Crystal record: BaAg2VTeS2Se (P1)

BaAg2VTeS2Se was derived from BaAg2SnS3Se (P1) by replacing 33.3% of the S by Te in an ordered pattern, then replacing Sn by Hf, then replacing Hf by V.

How was it computed?
VASP relaxed the cell in PBEsol, with PBE PAW potentials (S, V_sv, Se, Ag, Te, Ba_sv_GW), a 520 eV cutoff, Gaussian smearing of 0.1 eV.

Computing times, on virtual CPUs of a shared Intel Xeon server
Method | k-points | One run
PBEsol (VASP) | 6×7×7 | 4.3 min on 12 CPUs
r2SCAN (VASP) | 6×7×7 | 11 min on 12 CPUs
One run is the wall time to compute the 8-atom cell from scratch, at fixed geometry with those k-points, plus any analysis of its bands, orbitals and charges, which differs between methods.

The formation energy's elemental references include the S8 molecule. The density of states is a broadened average over interpolated bands, and can be 20% or more from the value at the Fermi level itself. The spins were started parallel, and another order may lie lower.

Where are the atoms?
Triclinic, P1 (No. 1), with a = 6.329 Å, b = 6.342 Å, c = 6.527 Å, α = 61.4°, β = 78.1°, γ = 62.1°
Te (0.136, 0.918, 0.458)
S (0.514, 0.147, 0.802), (0.866, 0.441, 0.849)
Se (0.232, 0.529, 0.159)
Ag (0.952, 0.007, 0.868), (0.452, 0.814, 0.758)
V (0.197, 0.485, 0.833)
Ba (0.694, 0.555, 0.316)

What does the calculation predict?
Property | PBEsol
Formation energy (eV/atom) | −0.737
Spin moment per atom (μB) | 0.12
Volume per atom (Å³) | 25.40
Density of states at E_F (states/eV per atom) | 0.43

It has no band gap in PBEsol, and the states at the Fermi level are mainly V d. The machine-learned potential PET-OMat-S has no result, as it relaxes the parent to another structure. PBEsol+DMFT in the program w2dynamics has no result, as its self-consistent loop didn't settle.